Relaxed structures: Ca2Pd2Ag

In Ca2Pd2Ag, every Ag atom was replaced by Cu, Zn or In. Each began in the structure of Ca2Pd2Ag, and the atoms and the lattice relaxed within its symmetry.

Ca2Pd2In (Immm), held on the lattice of Ca2Pd2Ag, relaxed in r2SCAN:
{"group": "Immm", "cell": {"a": 4.486, "b": 5.777, "c": 8.412}, "sites": [["Ca", "4i", 0, 0, 0.2998], ["In", "2b", 0, 0.5, 0.5], ["Pd", "4g", 0, 0.2646, 0]]}

Ca2Pd2In (Immm), held on the lattice of Ca2Pd2Ag, relaxed in PBEsol:
{"group": "Immm", "cell": {"a": 4.473, "b": 5.675, "c": 8.359}, "sites": [["Ca", "4i", 0, 0, 0.3], ["In", "2b", 0, 0.5, 0.5], ["Pd", "4g", 0, 0.2641, 0]]}
